Ge7S5Se2 (R-3m)

Ge7S5Se2 was modelled from Pb7S5Se2 (R3m; itself made from PbS by substitution) by replacing Pb by Ge.

r2SCAN: meta-GGA DFT, gave the structure
PBEsol: plane-wave DFT, relaxed for itself
B3LYP+SOC: hybrid DFT, relaxed for itself
PET-OMAD-S: machine-learned potential, relaxed for itself

Computing times, on virtual CPUs of a shared AMD EPYC server
Method | k-points | One run
r2SCAN | 9×9×9 | 2.9 min on 2 CPUs
PBEsol | 9×9×9 | 2.1 min on 1 CPU
HSE06 | 4×4×4 | 86 s on 4 CPUs
B3LYP+SOC | 4×4×4 | 3.7 min on 16 CPUs
PET-OMAD-S | n/a | under 1 s on 1 CPU
One run is the wall time to compute the 14-atom cell from scratch, at fixed geometry with those k-points, plus any analysis of its bands, orbitals and charges, which differs between methods. Semilocal runs correct the energies, forces and stresses of HSE06 and B3LYP+SOC for a coarse k-mesh, and a single run's time leaves them out.

A machine-learned potential finds that this structure, once disturbed, distorts and gains at least 20 meV per atom. The formation energy's elemental references include the S8 molecule. B3LYP is a global hybrid with parameters that were fitted to molecules.

Trigonal, R-3m (No. 166, hexagonal axes), with a = 3.862 Å, c = 66.162 Å
S 3b (0, 0, 1/2), 6c (0, 0, 0.0698), 6c (0, 0, 0.3566)
Se 6c (0, 0, 0.2151)
Ge 6c (0, 0, 0.2868), 6c (0, 0, 0.4264), 6c (0, 0, 0.1434), 3a (0, 0, 0)

The polar vibrations of monochalcogenides of Ge, Sn or Pb are sensitive to the pseudopotential, the basis and, with a narrow gap or none, the k-mesh. Under one functional, two programs can differ on them by tens of cm⁻¹, and even on whether the cell is stable, so a difference between methods needn't come from the functional. At 0 K, r2SCAN finds it unstable, with imaginary vibration at the zone centre (down to 143i cm⁻¹).

Formation energy (eV/atom): r2SCAN gives −0.147, PBEsol gives −0.270, PET-OMAD-S gives −0.265
Volume per atom (Å³): r2SCAN gives 20.35, PBEsol gives 19.71, B3LYP+SOC gives 21.98, PET-OMAD-S gives 19.71
Bulk modulus (GPa): PBEsol gives 70, PET-OMAD-S gives 69
Shear modulus (GPa): PBEsol gives 52, PET-OMAD-S gives 36
Debye temperature from elasticity (K): PBEsol gives 394, PET-OMAD-S gives 332
Highest TO phonon at Γ (cm⁻¹): r2SCAN gives 253, PBEsol gives 253, PET-OMAD-S gives 244

It has no band gap in r2SCAN.